Relaxed structures: Li2CuO2

In Li2CuO2, one Li atom in 12 was replaced by Mg, Ni or Cd. All runs used one cell of 30 atoms, in which the atoms and the lattice relaxed.

Li2CuO2 (C2/m), spin-polarized, relaxed in r2SCAN:
{"group": "C2/m", "cell": {"a": 6.314, "b": 2.824, "c": 5.254, "beta": 103.04}, "sites": [["Cu", "2a", 0, 0, 0], ["Li", "4i", 0.173, 0.5, 0.6427], ["O", "4i", 0.107, 0.5, 0.256]]}

Li2CuO2 (C2/m), spin-polarized, relaxed in PBEsol:
{"group": "C2/m", "cell": {"a": 6.399, "b": 2.816, "c": 5.237, "beta": 103.47}, "sites": [["Cu", "2a", 0, 0, 0], ["Li", "4i", 0.1726, 0.5, 0.6464], ["O", "4i", 0.1053, 0.5, 0.257]]}

Li2CuO2 (C2/m), spin-polarized, relaxed in r2SCAN+rVV10:
{"group": "C2/m", "cell": {"a": 6.268, "b": 2.82, "c": 5.23, "beta": 102.69}, "sites": [["Cu", "2a", 0, 0, 0], ["Li", "4i", 0.1725, 0.5, 0.6427], ["O", "4i", 0.1084, 0.5, 0.2558]]}

Mg substituting for Li in Li2CuO2 (C2/m), 1 in 12, spin-polarized, relaxed in r2SCAN:
30
Lattice="6.3365 0 0.0038 1.9918 4.2855 5.167 1.9918 -4.2855 5.167" pbc="T T T"
O 3.552 0 1.357
Mg 1.652 0 1.821
Li 4.819 -1.446 1.862
Li 4.819 1.446 1.862
Li 6.636 -1.499 3.373
Li 3.591 0 3.408
Li 6.636 1.499 3.373
O 1.594 -2.848 3.817
O 4.788 -1.424 3.849
O 1.623 0 3.784
O 4.788 1.424 3.849
O 1.594 2.848 3.817
Cu 1.994 -1.433 5.148
Cu 1.994 1.433 5.148
Cu 5.199 -2.838 5.151
Cu 5.186 0 5.184
Cu 5.199 2.838 5.151
O 8.714 -2.86 6.515
O 5.543 -1.43 6.502
O 8.693 0 6.465
O 5.543 1.43 6.502
O 8.714 2.86 6.515
Li 3.641 -1.376 6.996
Li 6.809 0 7.012
Li 3.641 1.376 6.996
Li 5.499 -1.419 8.505
Li 8.649 0 8.455
Li 5.499 1.419 8.505
O 6.788 0 9.025
Cu 10.231 0 10.285

Mg substituting for Li in Li2CuO2 (C2/m), 1 in 12, spin-polarized, relaxed in PBEsol:
30
Lattice="6.4152 0 -0.0016 2.0121 4.2722 5.1327 2.0121 -4.2722 5.1327" pbc="T T T"
O 3.6 0 1.349
Li 4.886 -1.442 1.832
Mg 1.683 0 1.781
Li 4.886 1.442 1.832
Li 6.712 -1.488 3.361
Li 3.623 0 3.405
Li 6.712 1.488 3.361
O 1.616 -2.84 3.789
O 4.854 -1.42 3.817
O 1.649 0 3.755
O 4.854 1.42 3.817
O 1.616 2.84 3.789
Cu 5.261 -2.83 5.116
Cu 2.011 -1.428 5.113
Cu 5.249 0 5.147
Cu 2.011 1.428 5.113
Cu 5.261 2.83 5.116
O 8.783 0 6.419
O 8.807 -2.852 6.465
O 5.597 -1.426 6.462
O 5.597 1.426 6.462
O 8.807 2.852 6.465
Li 3.687 -1.367 6.929
Li 6.89 0 6.947
Li 3.687 1.367 6.929
Li 8.738 0 8.41
Li 5.552 -1.418 8.467
Li 5.552 1.418 8.467
O 6.868 0 8.963
Cu 10.346 0 10.213

Ni substituting for Li in Li2CuO2 (C2/m), 1 in 12, spin-polarized, relaxed in r2SCAN:
30
Lattice="6.3713 0 -0.0042 1.996 4.2539 5.1421 1.996 -4.2539 5.1421" pbc="T T T"
O 3.646 0 1.351
Ni 1.739 0 1.678
Li 4.838 -1.449 1.882
Li 4.838 1.449 1.882
Li 6.708 -1.401 3.321
Li 6.708 1.401 3.321
Li 3.556 0 3.369
O 1.662 0 3.745
O 1.597 -2.841 3.805
O 4.809 -1.414 3.843
O 4.809 1.414 3.843
O 1.597 2.841 3.805
Cu 5.213 -2.824 5.132
Cu 2.005 -1.443 5.119
Cu 2.005 1.443 5.119
Cu 5.213 2.824 5.132
Cu 5.181 0 5.166
O 8.739 0 6.41
O 8.685 -2.878 6.509
O 5.552 -1.419 6.473
O 5.552 1.419 6.473
O 8.685 2.878 6.509
Li 3.637 -1.416 6.972
Li 6.851 0 6.958
Li 3.637 1.416 6.972
Li 8.699 0 8.395
Li 5.505 -1.401 8.465
Li 5.505 1.401 8.465
O 6.831 0 8.972
Cu 10.26 0 10.259

Ni substituting for Li in Li2CuO2 (C2/m), 1 in 12, spin-polarized, relaxed in PBEsol (doubtful):
30
Lattice="6.4342 0 -0.001 2.0183 4.2358 5.1068 2.0183 -4.2358 5.1068" pbc="T T T"
O 3.635 0 1.369
Ni 1.755 0 1.688
Li 4.892 -1.44 1.838
Li 4.892 1.44 1.838
Li 6.761 -1.405 3.314
Li 6.761 1.405 3.314
Li 3.593 0 3.356
O 1.683 0 3.676
O 1.629 -2.812 3.795
O 4.87 -1.408 3.803
O 4.87 1.408 3.803
O 1.629 2.812 3.795
Cu 5.245 -2.818 5.111
Cu 8.438 -1.404 5.089
Cu 5.252 0 5.123
Cu 8.438 1.404 5.089
Cu 5.245 2.818 5.111
O 8.803 -2.871 6.445
O 5.613 -1.41 6.436
O 8.799 0 6.371
O 5.613 1.41 6.436
O 8.803 2.871 6.445
Li 3.706 -1.431 6.903
Li 6.904 0 6.919
Li 3.706 1.431 6.903
Li 5.564 -1.411 8.429
Li 8.77 0 8.379
Li 5.564 1.411 8.429
O 6.9 0 8.906
Cu 10.402 0 10.18

Cd substituting for Li in Li2CuO2 (C2/m), 1 in 12, spin-polarized, relaxed in r2SCAN:
30
Lattice="6.4752 0 -0.0054 2.0273 4.2982 5.1727 2.0273 -4.2982 5.1727" pbc="T T T"
O 3.954 0 1.24
Cd 1.833 0 1.597
Li 4.916 -1.516 1.906
Li 4.916 1.516 1.906
Li 6.789 -1.446 3.332
Li 6.789 1.446 3.332
Li 3.692 0 3.425
O 1.596 -2.843 3.825
O 1.682 0 3.833
O 1.596 2.843 3.825
O 4.895 -1.415 3.868
O 4.895 1.415 3.868
Cu 5.398 -2.821 5.119
Cu 8.471 -1.429 5.149
Cu 8.471 1.429 5.149
Cu 5.398 2.821 5.119
Cu 5.272 0 5.216
O 8.767 -2.787 6.522
O 5.616 -1.429 6.536
O 8.847 0 6.461
O 5.616 1.429 6.536
O 8.767 2.787 6.522
Li 3.685 -1.384 7.01
Li 6.927 0 7.032
Li 3.685 1.384 7.01
Li 8.817 0 8.435
Li 5.576 -1.405 8.566
Li 5.576 1.405 8.566
O 6.948 0 9.03
Cu 10.297 0 10.332

Cd substituting for Li in Li2CuO2 (C2/m), 1 in 12, spin-polarized, relaxed in PBEsol:
30
Lattice="6.5421 0 -0.0119 2.043 4.2839 5.1416 2.043 -4.2839 5.1416" pbc="T T T"
O 3.976 0 1.235
Cd 1.852 0 1.575
Li 4.971 -1.51 1.877
Li 4.971 1.51 1.877
Li 6.854 -1.439 3.321
Li 6.854 1.439 3.321
Li 3.71 0 3.426
O 1.619 -2.841 3.799
O 4.952 -1.413 3.839
O 1.701 0 3.805
O 4.952 1.413 3.839
O 1.619 2.841 3.799
Cu 5.441 -2.816 5.09
Cu 8.548 -1.426 5.111
Cu 8.548 1.426 5.111
Cu 5.441 2.816 5.09
Cu 5.331 0 5.178
O 8.919 0 6.42
O 8.846 -2.79 6.473
O 5.663 -1.426 6.497
O 5.663 1.426 6.497
O 8.846 2.79 6.473
Li 3.726 -1.378 6.944
Li 3.726 1.378 6.944
Li 6.996 0 6.969
Li 8.89 0 8.393
Li 5.62 -1.404 8.529
Li 5.62 1.404 8.529
O 7.014 0 8.97
Cu 10.41 0 10.26

Cd substituting for Li in Li2CuO2 (C2/m), 1 in 12, spin-polarized, relaxed in r2SCAN+rVV10:
30
Lattice="6.43 0 0.0129 2.0278 4.291 5.157 2.0278 -4.291 5.157" pbc="T T T"
Cu 6.183 0 0.013
O 3.956 0 1.241
Cd 1.833 0 1.579
Li 4.888 -1.521 1.918
Li 4.888 1.521 1.918
Li 6.749 -1.436 3.335
Li 6.749 1.436 3.335
Li 3.67 0 3.416
O 1.584 -2.838 3.815
O 1.672 0 3.816
O 1.584 2.838 3.815
O 4.861 -1.411 3.868
O 4.861 1.411 3.868
Cu 5.386 -2.813 5.11
Cu 8.425 -1.425 5.15
Cu 8.425 1.425 5.15
Cu 5.386 2.813 5.11
Cu 5.246 0 5.211
O 8.73 -2.779 6.519
O 5.603 -1.425 6.527
O 8.813 0 6.456
O 5.603 1.425 6.527
O 8.73 2.779 6.519
Li 3.681 -1.385 6.99
Li 6.901 0 7.024
Li 3.681 1.385 6.99
Li 8.78 0 8.422
Li 5.556 -1.399 8.554
Li 5.556 1.399 8.554
O 6.92 0 9.016
